Relaxed structures: Rb3NaBe2F8

One point defect at a time was put into Rb3NaBe2F8: F vacancy (5-fold site); Rb vacancy (12-fold site); Na interstitial. The perfect cell has 28 atoms. Its lattice was held, and the atoms relaxed.

Rb3NaBe2F8 (P-3m1), relaxed in r2SCAN:
{"group": "P-3m1", "cell": {"a": 5.722, "c": 7.453}, "sites": [["Be", "2d", "1/3", "2/3", 0.2415], ["F", "2d", "1/3", "2/3", 0.0383], ["F", "6i", 0.1857, 0.3714, 0.3184], ["Na", "1b", 0, 0, 0.5], ["Rb", "1a", 0, 0, 0], ["Rb", "2d", "1/3", "2/3", 0.6768]]}

Rb3NaBe2F8 (P-3m1), relaxed in PBEsol:
{"group": "P-3m1", "cell": {"a": 5.736, "c": 7.446}, "sites": [["Be", "2d", "1/3", "2/3", 0.7608], ["F", "2d", "1/3", "2/3", 0.9647], ["F", "6i", 0.1856, 0.3713, 0.6834], ["Na", "1b", 0, 0, 0.5], ["Rb", "1a", 0, 0, 0], ["Rb", "2d", "1/3", "2/3", 0.3236]]}

Rb3NaBe2F8 (P-3m1), relaxed in r2SCAN+D4:
{"group": "P-3m1", "cell": {"a": 5.707, "c": 7.433}, "sites": [["Be", "2d", "1/3", "2/3", 0.7591], ["F", "2d", "1/3", "2/3", 0.9626], ["F", "6i", 0.1855, 0.3709, 0.6819], ["Na", "1b", 0, 0, 0.5], ["Rb", "1a", 0, 0, 0], ["Rb", "2d", "1/3", "2/3", 0.3239]]}

A neutral F vacancy (5-fold site) in Rb3NaBe2F8 (P-3m1), 28-atom cell, spin-polarized, relaxed in r2SCAN:
27
Lattice="5.7219 0 0 -2.8609 4.9553 0 0 0 14.906" pbc="T T T"
F 2.721 1.733 0.29
Be 2.847 1.66 1.798
F 4.143 0.912 2.261
F 1.612 0.908 2.415
F 2.881 3.105 2.415
Rb 0.02 3.292 2.368
Na 5.682 0.023 3.69
F -0.063 1.877 5.002
F 1.204 4.071 5.002
Rb 2.819 1.676 5.085
Be 0.065 3.266 5.694
F 0.342 3.106 7.167
Rb 5.555 0.096 7.513
F 3.026 1.556 7.778
Be 2.857 1.654 9.279
F 1.556 0.943 9.79
F 2.823 3.136 9.79
Rb -0.032 3.322 9.846
F 4.084 0.946 9.969
Na 5.718 0.002 11.191
F -1.245 4.022 12.446
Rb 2.873 1.645 12.516
F 0.021 1.829 12.572
F 1.287 4.023 12.572
Be -0.005 3.306 13.097
F -0.116 3.371 14.605
Rb -2.77 4.903 14.896

A neutral F vacancy (5-fold site) in Rb3NaBe2F8 (P-3m1), 28-atom cell, spin-polarized, relaxed in PBEsol:
27
Lattice="5.7358 0 0 -2.8679 4.9674 0 0 0 14.8922" pbc="T T T"
F 3.059 1.545 0.273
Be 2.878 1.65 1.781
F 1.563 0.94 2.269
F 2.835 3.143 2.269
Rb -0.012 3.319 2.329
F 4.102 0.943 2.489
Na -2.843 4.953 3.713
Rb 2.924 1.623 5.077
F 0.052 1.815 5.165
F 1.322 4.014 5.165
Be 0.057 3.279 5.673
F -0.188 3.42 7.153
Rb -2.711 4.877 7.488
F 2.645 1.785 7.743
Be 2.871 1.654 9.242
F 4.189 0.893 9.628
Rb 0.05 3.283 9.824
F 1.661 0.883 9.9
F 2.934 3.088 9.9
Na 5.725 0.006 11.167
F -0.089 1.894 12.421
F 1.183 4.098 12.421
Rb 2.797 1.697 12.517
F -1.344 4.088 12.704
Be -0.024 3.326 13.08
F 0.209 3.191 14.575
Rb 5.577 0.092 14.883

A neutral F vacancy (5-fold site) in Rb3NaBe2F8 (P-3m1), 28-atom cell, spin-polarized, relaxed in r2SCAN+D4:
27
Lattice="5.707 0 0 -2.8535 4.9424 0 0 0 14.8655" pbc="T T T"
F 2.714 1.728 0.284
Be 2.843 1.654 1.79
F 4.137 0.907 2.253
F 1.609 0.902 2.407
F 2.877 3.098 2.407
Rb 0.023 3.282 2.366
Na 5.672 0.02 3.683
F -0.063 1.87 4.991
F 1.203 4.062 4.991
Rb 2.813 1.671 5.066
Be 0.06 3.261 5.68
F 0.329 3.105 7.155
Rb 5.546 0.093 7.49
F 3.015 1.554 7.75
Be 2.848 1.651 9.25
F 1.549 0.939 9.762
F 2.814 3.132 9.762
Rb -0.033 3.314 9.825
F 4.074 0.943 9.939
Na 5.702 0.003 11.16
F -1.244 4.013 12.412
Rb 2.865 1.641 12.478
F 0.021 1.822 12.539
F 1.287 4.014 12.539
Be -0.005 3.298 13.064
F -0.118 3.363 14.572
Rb -2.762 4.89 14.855

A neutral Rb vacancy (12-fold site) in Rb3NaBe2F8 (P-3m1), 28-atom cell, spin-polarized, relaxed in r2SCAN:
{"group": "P-3m1", "cell": {"a": 5.722, "c": 14.906}, "sites": [["Be", "2d", "1/3", "2/3", 0.3777], ["Be", "2d", "1/3", "2/3", 0.8655], ["F", "2d", "1/3", "2/3", 0.4802], ["F", "2d", "1/3", "2/3", 0.9673], ["F", "6i", 0.1853, 0.3705, 0.3426], ["F", "6i", 0.1877, 0.3753, 0.8289], ["Na", "2c", 0, 0, 0.2514], ["Rb", "1b", 0, 0, 0.5], ["Rb", "2d", "1/3", "2/3", 0.145], ["Rb", "2d", "1/3", "2/3", 0.6581]]}

A neutral Rb vacancy (12-fold site) in Rb3NaBe2F8 (P-3m1), 28-atom cell, spin-polarized, relaxed in PBEsol:
{"group": "P-3m1", "cell": {"a": 5.736, "c": 14.892}, "sites": [["Be", "2d", "1/3", "2/3", 0.3792], ["Be", "2d", "1/3", "2/3", 0.867], ["F", "2d", "1/3", "2/3", 0.482], ["F", "2d", "1/3", "2/3", 0.9691], ["F", "6i", 0.1852, 0.3705, 0.3437], ["F", "6i", 0.1877, 0.3753, 0.8299], ["Na", "2c", 0, 0, 0.2513], ["Rb", "1b", 0, 0, 0.5], ["Rb", "2d", "1/3", "2/3", 0.1455], ["Rb", "2d", "1/3", "2/3", 0.659]]}

A neutral Rb vacancy (12-fold site) in Rb3NaBe2F8 (P-3m1), 28-atom cell, spin-polarized, relaxed in r2SCAN+D4:
{"group": "P-3m1", "cell": {"a": 5.707, "c": 14.866}, "sites": [["Be", "2d", "1/3", "2/3", 0.3778], ["Be", "2d", "1/3", "2/3", 0.8662], ["F", "2d", "1/3", "2/3", 0.4805], ["F", "2d", "1/3", "2/3", 0.9681], ["F", "6i", 0.185, 0.37, 0.3425], ["F", "6i", 0.1874, 0.3748, 0.8293], ["Na", "2c", 0, 0, 0.2513], ["Rb", "1b", 0, 0, 0.5], ["Rb", "2d", "1/3", "2/3", 0.1457], ["Rb", "2d", "1/3", "2/3", 0.6584]]}

A neutral Na interstitial in Rb3NaBe2F8 (P-3m1), 28-atom cell, relaxed in r2SCAN:
29
Lattice="5.7219 0 0 -2.8609 4.9553 0 0 0 14.906" pbc="T T T"
F 3.109 1.164 0.673
Na 1.366 4.156 0.858
Be 2.605 1.235 2.121
F 1.245 0.515 2.382
F 2.469 2.666 2.719
Rb -0.498 2.825 2.715
F 3.712 0.441 2.898
Na 2.648 4.592 3.928
F 1.026 3.72 5.113
F -0.254 1.533 5.213
Rb 2.587 1.348 5.325
F -1.489 3.738 5.355
Be -0.171 3 5.783
F 0.111 2.988 7.257
Rb 2.557 4.85 7.538
F 3.155 1.923 7.808
Be 2.84 1.804 9.286
F 1.51 1.039 9.524
Rb -0.082 3.457 9.756
F 2.755 3.234 9.938
F 4.022 1.042 9.976
Na 0.083 0.265 11.067
F 0.311 2.272 12.196
F -0.972 4.468 12.196
Rb 3.202 2.091 12.577
F 1.507 4.469 12.666
Be 0.195 3.679 12.887
Rb 0.723 0.703 14.443
F -0.217 3.46 14.35

A neutral Na interstitial in Rb3NaBe2F8 (P-3m1), 28-atom cell, relaxed in PBEsol:
29
Lattice="5.7358 0 0 -2.8679 4.9674 0 0 0 14.8922" pbc="T T T"
F 3.099 1.196 0.629
Na 1.385 4.17 0.849
Be 2.58 1.306 2.081
F 1.213 0.583 2.336
F 2.429 2.77 2.601
Rb -0.529 2.881 2.728
F 3.68 0.55 2.907
Na 2.614 4.684 3.909
F 1.026 3.706 5.05
F -1.529 3.772 5.186
Rb 2.589 1.363 5.347
F -0.267 1.589 5.429
Be -0.219 3.125 5.78
F -0.067 3.517 7.229
Rb 2.609 4.733 7.538
F 3.175 1.956 7.812
Be 2.863 1.731 9.283
F 1.522 0.963 9.48
Rb -0.064 3.357 9.756
F 4.046 0.941 9.95
F 2.775 3.138 9.999
Na 0.114 0.18 11.057
F 0.366 2.204 12.204
F -0.915 4.405 12.201
Rb 3.265 2.018 12.576
F 1.568 4.405 12.737
Be 0.243 3.608 12.906
Rb 0.766 0.634 14.416
F -0.188 3.37 14.372

A neutral Na interstitial in Rb3NaBe2F8 (P-3m1), 28-atom cell, relaxed in r2SCAN+D4:
29
Lattice="5.707 0 0 -2.8535 4.9424 0 0 0 14.8655" pbc="T T T"
F 3.114 1.16 0.664
Na 1.372 4.137 0.855
Be 2.6 1.231 2.109
F 1.238 0.511 2.363
F 2.459 2.66 2.709
Rb -0.498 2.818 2.699
F 3.702 0.437 2.889
Na 2.643 4.578 3.915
F 1.021 3.714 5.097
F -0.258 1.525 5.187
Rb 2.575 1.345 5.313
F -1.489 3.729 5.352
Be -0.17 2.987 5.767
F 0.129 2.956 7.237
Rb 2.543 4.84 7.518
F 3.158 1.924 7.789
Be 2.83 1.799 9.263
F 1.5 1.034 9.488
Rb -0.089 3.448 9.727
F 2.741 3.227 9.918
F 4.008 1.037 9.956
Na 0.081 0.266 11.039
F 0.315 2.271 12.162
F -0.968 4.465 12.162
Rb 3.197 2.092 12.555
F 1.508 4.466 12.644
Be 0.196 3.675 12.856
F -0.225 3.451 14.316
Rb 0.715 0.708 14.407
